Relaxed structures: Al3N2P

The amount of C in Al3N2P was varied, by putting it in place of one N atom (site 4 of 4) in cells of 36 and 12 atoms. In each cell the atoms and the lattice relaxed.

Al3N2P (P3m1), relaxed in BLYP (Quantum ESPRESSO):
{"group": "P3m1", "cell": {"a": 3.393, "c": 16.782}, "sites": [["Al", "1a", 0, 0, 0.1749], ["Al", "1a", 0, 0, 0.5296], ["Al", "1a", 0, 0, 0.8214], ["Al", "1c", "2/3", "1/3", 0.322], ["Al", "1c", "2/3", "1/3", 0.6754], ["Al", "1c", "2/3", "1/3", 0.9684], ["N", "1a", 0, 0, 0.7073], ["N", "1c", "2/3", "1/3", 0.2071], ["N", "1c", "2/3", "1/3", 0.5612], ["N", "1c", "2/3", "1/3", 0.8533], ["P", "1a", 0, 0, 0.0326], ["P", "1a", 0, 0, 0.3868]]}

C substituting for N (site 4 of 4) in Al3N2P (P3m1), 8.33% C, relaxed in r2SCAN (VASP):
{"group": "P31m", "cell": {"a": 5.731, "c": 16.725}, "sites": [["Al", "1a", 0, 0, 0.3201], ["Al", "1a", 0, 0, 0.6757], ["Al", "1a", 0, 0, 0.9661], ["Al", "2b", "1/3", "2/3", 0.3197], ["Al", "2b", "1/3", "2/3", 0.6764], ["Al", "2b", "1/3", "2/3", 0.9637], ["Al", "3c", 0, 0.3326, 0.8201], ["Al", "3c", 0, 0.3343, 0.5323], ["Al", "3c", 0, 0.3344, 0.1765], ["C", "1a", 0, 0, 0.2052], ["N", "1a", 0, 0, 0.5627], ["N", "1a", 0, 0, 0.8519], ["N", "2b", "1/3", "2/3", 0.2072], ["N", "2b", "1/3", "2/3", 0.5634], ["N", "2b", "1/3", "2/3", 0.8502], ["N", "3c", 0, 0.3326, 0.7071], ["P", "3c", 0, 0.3342, 0.3911], ["P", "3c", 0, 0.3366, 0.0319]]}

C substituting for N (site 4 of 4) in Al3N2P (P3m1), 8.33% C, relaxed in PBE (VASP):
{"group": "P31m", "cell": {"a": 5.769, "c": 16.852}, "sites": [["Al", "1a", 0, 0, 0.3201], ["Al", "1a", 0, 0, 0.6756], ["Al", "1a", 0, 0, 0.9661], ["Al", "2b", "1/3", "2/3", 0.3197], ["Al", "2b", "1/3", "2/3", 0.6764], ["Al", "2b", "1/3", "2/3", 0.9635], ["Al", "3c", 0, 0.3325, 0.8201], ["Al", "3c", 0, 0.3343, 0.1768], ["Al", "3c", 0, 0.3344, 0.5322], ["C", "1a", 0, 0, 0.2051], ["N", "1a", 0, 0, 0.5625], ["N", "1a", 0, 0, 0.8518], ["N", "2b", "1/3", "2/3", 0.207], ["N", "2b", "1/3", "2/3", 0.5633], ["N", "2b", "1/3", "2/3", 0.85], ["N", "3c", 0, 0.3326, 0.7071], ["P", "3c", 0, 0.3341, 0.3911], ["P", "3c", 0, 0.3368, 0.0323]]}

C substituting for N (site 4 of 4) in Al3N2P (P3m1), 25% C, relaxed in r2SCAN (VASP):
12
Lattice="1.6454 -2.85 0 -3.2909 0 0 0 0 -17.0824" pbc="T T T"
Al 0 -1.9 -16.389
N 0 -1.9 -14.487
Al 0 0 -13.97
N 0 0 -12.078
Al 0 -1.9 -11.553
N 0 -1.9 -9.661
Al 0 0 -9.137
P 0 0 -6.765
Al 0 -1.9 -5.434
C 0 -1.9 -3.534
Al 0 0 -3.074
P 0 0 -0.513

C substituting for N (site 4 of 4) in Al3N2P (P3m1), 25% C, relaxed in PBE (VASP):
12
Lattice="1.6549 -2.8664 0 -3.3098 0 0 0 0 -17.2199" pbc="T T T"
Al 0 -1.911 -16.516
N 0 -1.911 -14.599
Al 0 0 -14.08
N 0 0 -12.173
Al 0 -1.911 -11.644
N 0 -1.911 -9.736
Al 0 0 -9.209
P 0 0 -6.821
Al 0 -1.911 -5.474
C 0 -1.911 -3.559
Al 0 0 -3.115
P 0 0 -0.526

C substituting for N (site 4 of 4) in Al3N2P (P3m1), 25% C, relaxed in BLYP (Quantum ESPRESSO):
12
Lattice="1.6757 -2.9025 0 -3.3515 0 0 0 0 -17.3611" pbc="T T T"
Al 0 -1.935 -16.666
N 0 -1.935 -14.734
Al 0 0 -14.193
N 0 0 -12.275
Al 0 -1.935 -11.728
N 0 -1.935 -9.809
Al 0 0 -9.263
P 0 0 -6.86
Al 0 -1.935 -5.542
C 0 -1.935 -3.612
Al 0 0 -3.142
P 0 0 -0.509
